Relaxed structures: HgSnS

In HgSnS, a fraction x of the Sn atoms was replaced by Pb. Every composition used one cell of 12 atoms with 4 of these sites, and the atoms and the lattice relaxed.

HgSnS (P3m1), relaxed in PBEsol (our DFT code):
{"group": "P3m1", "cell": {"a": 4.008, "c": 5.306}, "sites": [["Hg", "1c", "2/3", "1/3", 0.0162], ["S", "1b", "1/3", "2/3", 0.3708], ["Sn", "1a", 0, 0, 0.6402]]}

HgSnS (P3m1), relaxed in r2SCAN (VASP):
{"group": "P3m1", "cell": {"a": 4.101, "c": 5.672}, "sites": [["Hg", "1c", "2/3", "1/3", 0.0012], ["S", "1b", "1/3", "2/3", 0.399], ["Sn", "1a", 0, 0, 0.627]]}

HgSnS (P3m1), relaxed in SCAN+rVV10 (VASP):
{"group": "P3m1", "cell": {"a": 4.092, "c": 5.467}, "sites": [["Hg", "1a", 0, 0, 0.997], ["S", "1c", "2/3", "1/3", 0.6081], ["Sn", "1b", "1/3", "2/3", 0.3678]]}

HgSnS (P3m1), relaxed in rev-vdW-DF2 (CP2K):
{"group": "P3m1", "cell": {"a": 4.179, "c": 5.573}, "sites": [["Hg", "1c", "2/3", "1/3", 0.9883], ["S", "1b", "1/3", "2/3", 0.6123], ["Sn", "1a", 0, 0, 0.3722]]}

Hg4Sn3PbS4 (P3m1), unstable to distortion according to a learned potential, relaxed in r2SCAN (VASP) (doubtful: it relaxed to a cell whose proportions differ from the given one's by over 8%):
{"group": "P3m1", "cell": {"a": 8.232, "c": 5.694}, "sites": [["Hg", "1b", "1/3", "2/3", 0.0058], ["Hg", "3d", 0.3317, 0.1659, 0.9886], ["Pb", "1a", 0, 0, 0.3716], ["S", "1c", "2/3", "1/3", 0.6173], ["S", "3d", 0.1771, 0.3542, 0.6027], ["Sn", "3d", 0.0038, 0.5019, 0.3743]]}

Hg4Sn3PbS4 (P3m1), unstable to distortion according to a learned potential, relaxed in HSE12s (VASP) (doubtful: it relaxed to a cell whose proportions differ from the given one's by over 8%):
{"group": "P3m1", "cell": {"a": 8.173, "c": 5.935}, "sites": [["Hg", "1c", "2/3", "1/3", 0.9926], ["Hg", "3d", 0.1691, 0.3382, 0.0117], ["Pb", "1b", "1/3", "2/3", 0.6265], ["S", "1a", 0, 0, 0.3834], ["S", "3d", 0.5102, 0.0204, 0.4051], ["Sn", "3d", 0.3352, 0.1676, 0.6186]]}

Hg4Sn3PbS4 (P3m1), unstable to distortion according to a learned potential, relaxed in rev-vdW-DF2 (CP2K):
{"group": "P3m1", "cell": {"a": 8.398, "c": 5.587}, "sites": [["Hg", "1c", "2/3", "1/3", 0.9942], ["Hg", "3d", 0.1646, 0.3292, 0.9814], ["Pb", "1b", "1/3", "2/3", 0.371], ["S", "1a", 0, 0, 0.6199], ["S", "3d", 0.508, 0.0159, 0.6145], ["Sn", "3d", 0.3378, 0.1689, 0.3729]]}

Hg2SnPbS2 (Pm), relaxed in PBEsol (our DFT code):
{"group": "Pm", "cell": {"a": 5.24, "b": 4.103, "c": 7.205, "beta": 90.28}, "sites": [["Hg", "1a", 0.0291, 0, 0.9921], ["Hg", "1b", 0.0139, 0.5, 0.5077], ["Pb", "1b", 0.6357, 0.5, 0.1753], ["S", "1a", 0.3711, 0, 0.3527], ["S", "1b", 0.3698, 0.5, 0.8114], ["Sn", "1a", 0.6347, 0, 0.6608]]}

Hg2SnPbS2 (Pm), relaxed in SCAN+rVV10 (VASP) (doubtful: this method may have relaxed the cell to another structure than the given one):
{"group": "Pm", "cell": {"a": 5.461, "b": 3.985, "c": 7.525, "beta": 94.2}, "sites": [["Hg", "1a", 0.0236, 0, 0.9963], ["Hg", "1b", 0.0057, 0.5, 0.5097], ["Pb", "1b", 0.6413, 0.5, 0.1949], ["S", "1a", 0.3902, 0, 0.352], ["S", "1b", 0.3662, 0.5, 0.7827], ["Sn", "1a", 0.6274, 0, 0.6643]]}

Hg2SnPbS2 (Pm), relaxed in rev-vdW-DF2 (CP2K):
{"group": "Pm", "cell": {"a": 5.606, "b": 4.203, "c": 7.351, "beta": 90.46}, "sites": [["Hg", "1a", 0.011, 0, 0.5059], ["Hg", "1b", 0.0267, 0.5, 0.9958], ["Pb", "1a", 0.6282, 0, 0.172], ["S", "1a", 0.3799, 0, 0.8149], ["S", "1b", 0.383, 0.5, 0.3484], ["Sn", "1b", 0.6257, 0.5, 0.663]]}

Hg4SnPb3S4 (P3m1), relaxed in r2SCAN (VASP):
{"group": "P3m1", "cell": {"a": 8.341, "c": 5.72}, "sites": [["Hg", "1a", 0, 0, 0.9664], ["Hg", "3d", 0.5022, 0.0044, 0.99], ["Pb", "3d", 0.1684, 0.3368, 0.3747], ["S", "1b", "1/3", "2/3", 0.6087], ["S", "3d", 0.3538, 0.1769, 0.6143], ["Sn", "1c", "2/3", "1/3", 0.3792]]}

Hg4SnPb3S4 (P3m1), relaxed in HSE12s (VASP) (doubtful: it relaxed to a cell whose proportions differ from the given one's by over 8%):
{"group": "P3m1", "cell": {"a": 8.305, "c": 5.897}, "sites": [["Hg", "1b", "1/3", "2/3", 0.033], ["Hg", "3d", 0.3301, 0.1651, 0.0107], ["Pb", "3d", 0.5015, 0.0031, 0.6201], ["S", "1c", "2/3", "1/3", 0.3987], ["S", "3d", 0.1567, 0.3133, 0.3902], ["Sn", "1a", 0, 0, 0.614]]}

Hg4SnPb3S4 (P3m1), relaxed in HSE06 (VASP) (doubtful: it relaxed to a cell whose proportions differ from the given one's by over 8%):
{"group": "P3m1", "cell": {"a": 8.296, "c": 6.052}, "sites": [["Hg", "1c", "2/3", "1/3", 0.0304], ["Hg", "3d", 0.1659, 0.3318, 0.0089], ["Pb", "3d", 0.0017, 0.5009, 0.618], ["S", "1b", "1/3", "2/3", 0.4022], ["S", "3d", 0.3157, 0.1578, 0.3945], ["Sn", "1a", 0, 0, 0.6121]]}

Hg4SnPb3S4 (P3m1), relaxed in rev-vdW-DF2 (CP2K):
{"group": "P3m1", "cell": {"a": 8.492, "c": 5.628}, "sites": [["Hg", "1c", "2/3", "1/3", 0.0353], ["Hg", "3d", 0.1696, 0.3393, 0.0174], ["Pb", "3d", 0.3295, 0.1648, 0.6269], ["S", "1a", 0, 0, 0.3797], ["S", "3d", 0.0163, 0.5081, 0.3789], ["Sn", "1b", "1/3", "2/3", 0.6242]]}

HgPbS (P3m1), relaxed in r2SCAN (VASP) (doubtful: it relaxed to a cell whose proportions differ from the given one's by over 8%):
{"group": "P3m1", "cell": {"a": 4.187, "c": 5.797}, "sites": [["Hg", "1a", 0, 0, 0.0205], ["Pb", "1b", "1/3", "2/3", 0.622], ["S", "1c", "2/3", "1/3", 0.3847]]}

HgPbS (P3m1), relaxed in SCAN+rVV10 (VASP):
{"group": "P3m1", "cell": {"a": 4.166, "c": 5.579}, "sites": [["Hg", "1a", 0, 0, 0.9774], ["Pb", "1b", "1/3", "2/3", 0.3729], ["S", "1c", "2/3", "1/3", 0.6225]]}

HgPbS (P3m1), relaxed in HSE12s (VASP) (doubtful: it relaxed to a cell whose proportions differ from the given one's by over 8%):
{"group": "P3m1", "cell": {"a": 4.173, "c": 5.987}, "sites": [["Hg", "1c", "2/3", "1/3", 0.0208], ["Pb", "1a", 0, 0, 0.6157], ["S", "1b", "1/3", "2/3", 0.3908]]}

HgPbS (P3m1), relaxed in rev-vdW-DF2 (CP2K):
{"group": "P3m1", "cell": {"a": 4.269, "c": 5.662}, "sites": [["Hg", "1c", "2/3", "1/3", 0.0251], ["Pb", "1a", 0, 0, 0.6252], ["S", "1b", "1/3", "2/3", 0.3769]]}
